Relaxed structures: WN

In strained WN, one N atom in 18 was replaced by C or O. All runs used one cell of 36 atoms, in which the atoms and the lattice normal to the strained plane relaxed.

WN (P3m1), under +1.2% of biaxial strain in the (0001) plane, relaxed in PBE (Quantum ESPRESSO):
{"group": "P3m1", "cell": {"a": 2.906, "c": 2.876}, "sites": [["N", "1b", "1/3", "2/3", 0.9998], ["W", "1a", 0, 0, 0.5002]]}

C substituting for N in WN (P3m1), under +1.2% of biaxial strain in the (0001) plane, 1 in 18, relaxed in PBE (Quantum ESPRESSO):
{"group": "R3m", "cell": {"a": 8.717, "c": 17.242}, "sites": [["C", "3a", 0, 0, 0.8891], ["N", "3a", 0, 0, 0.0559], ["N", "3a", 0, 0, 0.2217], ["N", "3a", 0, 0, 0.388], ["N", "3a", 0, 0, 0.5554], ["N", "3a", 0, 0, 0.7224], ["N", "18c", 0.0003, 0.3344, 0.8889], ["N", "18c", 0.0008, 0.3341, 0.3889], ["W", "9b", 0.1105, 0.221, 0.8063], ["W", "9b", 0.1107, 0.2214, 0.9715], ["W", "9b", 0.1108, 0.2216, 0.6391], ["W", "9b", 0.1109, 0.5555, 0.9723], ["W", "9b", 0.1109, 0.2219, 0.4723], ["W", "9b", 0.111, 0.5555, 0.8055]]}

O substituting for N in WN (P3m1), under +1.2% of biaxial strain in the (0001) plane, 1 in 18, relaxed in PBE (Quantum ESPRESSO):
{"group": "R3m", "cell": {"a": 8.717, "c": 17.512}, "sites": [["N", "3a", 0, 0, 0.07], ["N", "3a", 0, 0, 0.2304], ["N", "3a", 0, 0, 0.3965], ["N", "3a", 0, 0, 0.5609], ["N", "3a", 0, 0, 0.7289], ["N", "18c", 0.0005, 0.3293, 0.8837], ["N", "18c", 0.0029, 0.3338, 0.3837], ["O", "3a", 0, 0, 0.9191], ["W", "9b", 0.0992, 0.5496, 0.6417], ["W", "9b", 0.1061, 0.553, 0.4679], ["W", "9b", 0.108, 0.554, 0.1383], ["W", "9b", 0.1081, 0.554, 0.8068], ["W", "9b", 0.1096, 0.5548, 0.9712], ["W", "9b", 0.1101, 0.5551, 0.3041]]}
